Orthorhombic In4NAs2Sb from first principles

The starting structure is that of InAs (F-43m), with 1/4 of the As replaced by N and 1/4 of the As replaced by Sb in one ordered arrangement.

We optimised the atoms and lattice with plane-wave r2SCAN in VASP, keeping the symmetry. We then ran LDA (VASP) on the result. For comparison we relaxed it with PBEsol (Quantum ESPRESSO) and the machine-learned potential PET-OMAD-S.

Computing times, on virtual CPUs of a shared Intel Xeon server
Method | k-points | One run
r2SCAN (VASP) | 8×8×3 | not given
r2SCAN (GPAW) | 8×8×3 | 8 min on 8 CPUs
PBEsol (Quantum ESPRESSO) | 8×8×3 | not given
LDA (VASP) | 8×8×3 | not given
LAK (VASP) | 8×8×3 | not given
PET-OMAD-S | n/a | under 1 s on 1 CPU
One run is the wall time to compute the 8-atom cell from scratch, at fixed geometry with those k-points, plus any analysis of its bands, orbitals and charges, which differs between methods.

The density of states is a broadened average over interpolated bands, and can be 20% or more from the value at the Fermi level itself.

Property | Method and value
Formation energy (eV/atom) | r2SCAN gives −0.101, PBEsol gives 0.046, PET-OMAD-S gives 0.037
Density of states within 0.4 eV of E_F (states/eV per atom) | r2SCAN gives 0.12, PBEsol gives 0.18, LDA gives 0.18

At 0 K, PET-OMAD-S finds almost no stiffness against one strain.

The crystal is orthorhombic (Pmm2). Its primitive cell in POSCAR format:
In4NAs2Sb
1.0
4.2048 0 0
0 4.2248 0
0 0 11.7584
N As In Sb
1 2 4 1
Direct
0 0 0.5114
0 0 0.9897
0.5 0.5 0.724
0.5 0 0.1236
0 0.5 0.4282
0.5 0 0.5925
0 0.5 0.8563
0.5 0.5 0.2744